Relaxed structures: Ge3N4

In Ge3N4, one Ge atom in 12 (4-fold site) was replaced by Al, V or Ga. All runs used one cell of 28 atoms, in which the atoms and the lattice relaxed.

Al substituting for Ge (4-fold site) in Ge3N4 (Fd-3m), 1 in 12, spin-polarized, relaxed in LDA (VASP):
{"group": "P-4m2", "cell": {"a": 5.782, "c": 8.197}, "sites": [["Al", "1d", 0, 0, 0.5], ["Ge", "1b", 0.5, 0.5, 0], ["Ge", "2g", 0, 0.5, 0.7502], ["Ge", "4j", 0, 0.2507, 0.1265], ["Ge", "4k", 0.2463, 0.5, 0.3742], ["N", "4j", 0, 0.2344, 0.8837], ["N", "4j", 0, 0.2666, 0.3651], ["N", "4k", 0.2356, 0.5, 0.1316], ["N", "4k", 0.2661, 0.5, 0.6171]]}

V substituting for Ge (4-fold site) in Ge3N4 (Fd-3m), 1 in 12, spin-polarized, relaxed in LDA (VASP):
{"group": "P-4m2", "cell": {"a": 5.788, "c": 8.193}, "sites": [["Ge", "1b", 0.5, 0.5, 0], ["Ge", "2g", 0, 0.5, 0.7495], ["Ge", "4j", 0, 0.2505, 0.1242], ["Ge", "4k", 0.2508, 0.5, 0.3744], ["N", "4j", 0, 0.2341, 0.8831], ["N", "4j", 0, 0.2638, 0.3679], ["N", "4k", 0.2344, 0.5, 0.1324], ["N", "4k", 0.2665, 0.5, 0.6172], ["V", "1d", 0, 0, 0.5]]}

Ga substituting for Ge (4-fold site) in Ge3N4 (Fd-3m), 1 in 12, spin-polarized, relaxed in LDA (VASP):
{"group": "P-4m2", "cell": {"a": 5.79, "c": 8.207}, "sites": [["Ga", "1d", 0, 0, 0.5], ["Ge", "1b", 0.5, 0.5, 0], ["Ge", "2g", 0, 0.5, 0.7498], ["Ge", "4j", 0, 0.2511, 0.1254], ["Ge", "4k", 0.2478, 0.5, 0.3736], ["N", "4j", 0, 0.2342, 0.8832], ["N", "4j", 0, 0.2702, 0.363], ["N", "4k", 0.2358, 0.5, 0.1311], ["N", "4k", 0.2658, 0.5, 0.6168]]}
